Relaxed structures: MnAu3

The outermost plane of Au on both faces of a (0001) film of MnAu3 was replaced by Cu, Pd or Pt. The film has 16 atoms in its cell. They relaxed, at the in-plane lattice that an earlier step gave it.

A (0001) film of MnAu3, about 9 Å thick, spin-polarized, not the ground state, relaxed in PBEsol:
16
Lattice="5.6863 0 0 -2.8431 4.9244 0 0 0 20.0152" pbc="T T F"
Au 0 1.656 6.452
Au -1.409 4.096 6.452
Au 1.409 4.096 6.452
Mn 2.843 1.641 6.598
Mn 0 3.283 8.776
Au 1.441 0.832 8.855
Au 4.245 0.832 8.855
Au 2.843 3.26 8.855
Mn 2.843 1.641 11.239
Au 0 1.664 11.161
Au -1.402 4.092 11.161
Au 1.402 4.092 11.161
Mn 0 3.283 13.417
Au 1.434 0.828 13.563
Au 4.252 0.828 13.563
Au 2.843 3.268 13.563

A (0001) film of MnAu3, about 9 Å thick, spin-polarized, not the ground state, relaxed in r2SCAN:
16
Lattice="5.6863 0 0 -2.8431 4.9244 0 0 0 20.0152" pbc="T T F"
Au 0 1.651 6.299
Au -1.414 4.099 6.299
Au 1.414 4.099 6.299
Mn 2.843 1.641 6.496
Mn 0 3.283 8.703
Au 1.438 0.83 8.825
Au 4.248 0.83 8.825
Au 2.843 3.264 8.825
Au 0 1.66 11.19
Au -1.405 4.094 11.19
Au 1.405 4.094 11.19
Mn 2.843 1.641 11.312
Mn 0 3.283 13.519
Au 1.43 0.825 13.716
Au 4.257 0.825 13.716
Au 2.843 3.274 13.716

A (0001) film of MnAu3, about 9 Å thick, with Cu for the outermost Au, spin-polarized, relaxed in PBEsol:
16
Lattice="5.6863 0 0 -2.8431 4.9244 0 0 0 20.1096" pbc="T T F"
Mn 2.843 1.641 6.703
Cu 0 1.843 6.85
Cu -1.247 4.003 6.85
Cu 1.247 4.003 6.85
Au 1.417 0.818 8.828
Au 4.269 0.818 8.828
Au 2.843 3.288 8.828
Mn 0 3.283 9.022
Mn 2.843 1.641 11.088
Au 0 1.636 11.282
Au -1.426 4.106 11.282
Au 1.426 4.106 11.282
Cu 1.596 0.921 13.259
Cu 4.09 0.921 13.259
Cu 2.843 3.081 13.259
Mn 0 3.283 13.406

A (0001) film of MnAu3, about 9 Å thick, with Cu for the outermost Au, spin-polarized, relaxed in r2SCAN:
16
Lattice="5.6863 0 0 -2.8431 4.9244 0 0 0 20.1096" pbc="T T F"
Mn 2.843 1.641 6.597
Cu 0 1.847 6.783
Cu -1.243 4.001 6.783
Cu 1.243 4.001 6.783
Au 1.413 0.816 8.777
Au 4.273 0.816 8.777
Au 2.843 3.293 8.777
Mn 0 3.283 9.033
Mn 2.843 1.641 11.076
Au 0 1.632 11.333
Au -1.43 4.109 11.333
Au 1.43 4.109 11.333
Cu 1.6 0.924 13.327
Cu 4.086 0.924 13.327
Cu 2.843 3.077 13.327
Mn 0 3.283 13.512

A (0001) film of MnAu3, about 9 Å thick, with Pd for the outermost Au, spin-polarized, relaxed in PBEsol:
16
Lattice="5.6863 0 0 -2.8431 4.9244 0 0 0 20.1096" pbc="T T F"
Mn 2.843 1.641 6.665
Pd 0 1.679 6.69
Pd -1.389 4.085 6.69
Pd 1.389 4.085 6.69
Mn 0 3.283 8.801
Au 1.434 0.828 8.899
Au 4.252 0.828 8.899
Au 2.843 3.268 8.899
Au 0 1.656 11.21
Au -1.409 4.096 11.21
Au 1.409 4.096 11.21
Mn 2.843 1.641 11.308
Pd 1.454 0.839 13.42
Pd 4.232 0.839 13.42
Pd 2.843 3.246 13.42
Mn 0 3.283 13.445

A (0001) film of MnAu3, about 9 Å thick, with Pd for the outermost Au, spin-polarized, relaxed in r2SCAN:
16
Lattice="5.6863 0 0 -2.8431 4.9244 0 0 0 20.1096" pbc="T T F"
Mn 2.843 1.641 6.573
Pd 0 1.667 6.614
Pd -1.399 4.091 6.614
Pd 1.399 4.091 6.614
Mn 0 3.283 8.751
Au 1.433 0.827 8.872
Au 4.253 0.827 8.872
Au 2.843 3.27 8.872
Au 0 1.655 11.238
Au -1.41 4.097 11.238
Au 1.41 4.097 11.238
Mn 2.843 1.641 11.359
Pd 1.444 0.834 13.495
Pd 4.242 0.834 13.495
Mn 0 3.283 13.537
Pd 2.843 3.257 13.495

A (0001) film of MnAu3, about 9 Å thick, with Pt for the outermost Au, spin-polarized, relaxed in PBEsol:
16
Lattice="5.6863 0 0 -2.8431 4.9244 0 0 0 20.1096" pbc="T T F"
Mn 2.843 1.641 6.607
Pt 0 1.682 6.682
Pt -1.387 4.084 6.682
Pt 1.387 4.084 6.682
Mn 0 3.283 8.785
Au 1.441 0.832 8.918
Au 4.245 0.832 8.918
Au 2.843 3.261 8.918
Au 0 1.664 11.191
Au -1.402 4.093 11.191
Au 1.402 4.093 11.191
Mn 2.843 1.641 11.324
Pt 1.456 0.841 13.428
Pt 4.23 0.841 13.428
Pt 2.843 3.243 13.428
Mn 0 3.283 13.503

A (0001) film of MnAu3, about 9 Å thick, with Pt for the outermost Au, spin-polarized, relaxed in r2SCAN:
16
Lattice="5.6863 0 0 -2.8431 4.9244 0 0 0 20.1096" pbc="T T F"
Mn 2.843 1.641 6.497
Pt 0 1.67 6.598
Pt -1.397 4.089 6.598
Pt 1.397 4.089 6.598
Mn 0 3.283 8.722
Au 1.439 0.831 8.895
Au 4.247 0.831 8.895
Au 2.843 3.262 8.895
Au 0 1.662 11.214
Au -1.404 4.093 11.214
Au 1.404 4.093 11.214
Mn 2.843 1.641 11.388
Pt 1.446 0.835 13.512
Pt 4.24 0.835 13.512
Pt 2.843 3.254 13.512
Mn 0 3.283 13.613
